Relaxed structures: ZrTiN

A uniaxial stress strained ZrTiN along [010]. Positive strain is tensile. Indices refer to the conventional cell of the ordered crystal (Cmmm). The atoms and the rest of the lattice relaxed, so that the only stress is the imposed one.

ZrTiN (Cmmm), -2% uniaxial strain along [010], relaxed in PBE (Quantum ESPRESSO):
{"group": "Cmmm", "cell": {"a": 7.062, "b": 7.519, "c": 3.191}, "sites": [["N", "2a", 0, 0, 0], ["N", "2c", 0, 0.5, 0.5], ["Ti", "4g", 0.1991, 0.5, 0], ["Zr", "4j", 0, 0.2074, 0.5]]}

ZrTiN (Cmmm), -1% uniaxial strain along [010], relaxed in PBE (Quantum ESPRESSO):
{"group": "Cmmm", "cell": {"a": 7.047, "b": 7.596, "c": 3.183}, "sites": [["N", "2a", 0, 0, 0], ["N", "2c", 0, 0.5, 0.5], ["Ti", "4g", 0.1988, 0.5, 0], ["Zr", "4j", 0, 0.2075, 0.5]]}

ZrTiN (Cmmm), +1% uniaxial strain along [010], relaxed in PBE (Quantum ESPRESSO):
{"group": "Cmmm", "cell": {"a": 7.014, "b": 7.749, "c": 3.167}, "sites": [["N", "2a", 0, 0, 0], ["N", "2c", 0, 0.5, 0.5], ["Ti", "4g", 0.1982, 0.5, 0], ["Zr", "4j", 0, 0.2077, 0.5]]}

ZrTiN (Cmmm), +2% uniaxial strain along [010], relaxed in PBE (Quantum ESPRESSO):
{"group": "Cmmm", "cell": {"a": 6.997, "b": 7.826, "c": 3.16}, "sites": [["N", "2a", 0, 0, 0], ["N", "2c", 0, 0.5, 0.5], ["Ti", "4g", 0.198, 0.5, 0], ["Zr", "4j", 0, 0.2078, 0.5]]}

ZrTiN (Cmmm), +2% uniaxial strain along [010], other dimensions held, relaxed in PBE (Quantum ESPRESSO):
{"group": "Cmmm", "cell": {"a": 7.031, "b": 7.826, "c": 3.174}, "sites": [["N", "2a", 0, 0, 0], ["N", "2c", 0, 0.5, 0.5], ["Ti", "4g", 0.1978, 0.5, 0], ["Zr", "4j", 0, 0.2075, 0.5]]}
